Relaxed structures: CdHgTe2

Hydrostatic pressure was applied to CdHgTe2. The atoms and the lattice relaxed at each pressure.

CdHgTe2 (P3m1), relaxed in LDA (VASP):
{"group": "P3m1", "cell": {"a": 4.547, "c": 7.459}, "sites": [["Cd", "1a", 0, 0, 0.4995], ["Hg", "1c", "2/3", "1/3", 0.0008], ["Te", "1a", 0, 0, 0.8738], ["Te", "1c", "2/3", "1/3", 0.3759]]}

CdHgTe2 (P3m1), at 1 GPa, relaxed in LDA (VASP):
{"group": "P3m1", "cell": {"a": 4.516, "c": 7.411}, "sites": [["Cd", "1a", 0, 0, 0.4995], ["Hg", "1c", "2/3", "1/3", 0.001], ["Te", "1a", 0, 0, 0.8735], ["Te", "1c", "2/3", "1/3", 0.3759]]}

CdHgTe2 (P3m1), at 2 GPa, relaxed in LDA (VASP):
{"group": "P3m1", "cell": {"a": 4.487, "c": 7.367}, "sites": [["Cd", "1a", 0, 0, 0.4996], ["Hg", "1c", "2/3", "1/3", 0.0012], ["Te", "1a", 0, 0, 0.8733], ["Te", "1c", "2/3", "1/3", 0.3759]]}

CdHgTe2 (P3m1), at 4 GPa, relaxed in LDA (VASP):
{"group": "P3m1", "cell": {"a": 4.435, "c": 7.291}, "sites": [["Cd", "1a", 0, 0, 0.4996], ["Hg", "1c", "2/3", "1/3", 0.0016], ["Te", "1a", 0, 0, 0.8728], ["Te", "1c", "2/3", "1/3", 0.376]]}
